Relaxed structures: Au3Ga2

In Au3Ga2, every Au atom was replaced by Cu, Pd, Ag or Pt. Each began in the structure of Au3Ga2, and the atoms and the lattice relaxed within its symmetry.

Au3Ga2 (P-3m1), unstable to distortion according to a learned potential, relaxed in r2SCAN (VASP):
{"group": "P-3m1", "cell": {"a": 4.413, "c": 5.564}, "sites": [["Au", "1a", 0, 0, 0], ["Au", "2d", "1/3", "2/3", 0.2262], ["Ga", "2d", "1/3", "2/3", 0.6902]]}

Au3Ga2 (P-3m1), unstable to distortion according to a learned potential, relaxed in PBEsol (VASP):
{"group": "P-3m1", "cell": {"a": 4.403, "c": 5.462}, "sites": [["Au", "1a", 0, 0, 0], ["Au", "2d", "1/3", "2/3", 0.2195], ["Ga", "2d", "1/3", "2/3", 0.6903]]}

Au3Ga2 (P-3m1), unstable to distortion according to a learned potential, relaxed in r2SCAN-L (VASP):
{"group": "P-3m1", "cell": {"a": 4.464, "c": 5.606}, "sites": [["Au", "1a", 0, 0, 0], ["Au", "2d", "1/3", "2/3", 0.2303], ["Ga", "2d", "1/3", "2/3", 0.6966]]}

Au3Ga2 (P-3m1), unstable to distortion according to a learned potential, relaxed in OFR2 (VASP):
{"group": "P-3m1", "cell": {"a": 4.384, "c": 5.511}, "sites": [["Au", "1a", 0, 0, 0], ["Au", "2d", "1/3", "2/3", 0.2251], ["Ga", "2d", "1/3", "2/3", 0.6906]]}

Cu3Ga2 (P-3m1), relaxed in PBEsol (VASP):
{"group": "P-3m1", "cell": {"a": 4.035, "c": 4.912}, "sites": [["Cu", "1a", 0, 0, 0], ["Cu", "2d", "1/3", "2/3", 0.1495], ["Ga", "2d", "1/3", "2/3", 0.6496]]}

Pd3Ga2 (P-3m1), unstable to distortion according to a learned potential, relaxed in PBEsol (VASP):
{"group": "P-3m1", "cell": {"a": 4.172, "c": 5.156}, "sites": [["Ga", "2d", "1/3", "2/3", 0.8118], ["Pd", "1a", 0, 0, 0], ["Pd", "2d", "1/3", "2/3", 0.3279]]}

Ag3Ga2 (P-3m1), unstable to distortion according to a learned potential, relaxed in r2SCAN (VASP):
{"group": "P-3m1", "cell": {"a": 4.546, "c": 5.251}, "sites": [["Ag", "1a", 0, 0, 0], ["Ag", "2d", "1/3", "2/3", 0.1623], ["Ga", "2d", "1/3", "2/3", 0.6514]]}

Ag3Ga2 (P-3m1), unstable to distortion according to a learned potential, relaxed in PBEsol (VASP):
{"group": "P-3m1", "cell": {"a": 4.493, "c": 5.227}, "sites": [["Ag", "1a", 0, 0, 0], ["Ag", "2d", "1/3", "2/3", 0.1659], ["Ga", "2d", "1/3", "2/3", 0.6562]]}

Pt3Ga2 (P-3m1), unstable to distortion according to a learned potential, relaxed in PBEsol (VASP):
{"group": "P-3m1", "cell": {"a": 4.286, "c": 5.203}, "sites": [["Ga", "2d", "1/3", "2/3", 0.6871], ["Pt", "1a", 0, 0, 0], ["Pt", "2d", "1/3", "2/3", 0.2092]]}

Pt3Ga2 (P-3m1), unstable to distortion according to a learned potential, relaxed in OFR2 (VASP):
{"group": "P-3m1", "cell": {"a": 4.28, "c": 5.22}, "sites": [["Ga", "2d", "1/3", "2/3", 0.6927], ["Pt", "1a", 0, 0, 0], ["Pt", "2d", "1/3", "2/3", 0.2167]]}

Pd3Ga2 (P-3m1), held on the lattice of Au3Ga2, relaxed in r2SCAN (VASP):
{"group": "P-3m1", "cell": {"a": 4.414, "c": 5.563}, "sites": [["Ga", "2d", "1/3", "2/3", 0.7968], ["Pd", "1a", 0, 0, 0], ["Pd", "2d", "1/3", "2/3", 0.3072]]}

Pd3Ga2 (P-3m1), held on the lattice of Au3Ga2, relaxed in PBEsol (VASP):
{"group": "P-3m1", "cell": {"a": 4.403, "c": 5.462}, "sites": [["Ga", "2d", "1/3", "2/3", 0.7986], ["Pd", "1a", 0, 0, 0], ["Pd", "2d", "1/3", "2/3", 0.3087]]}
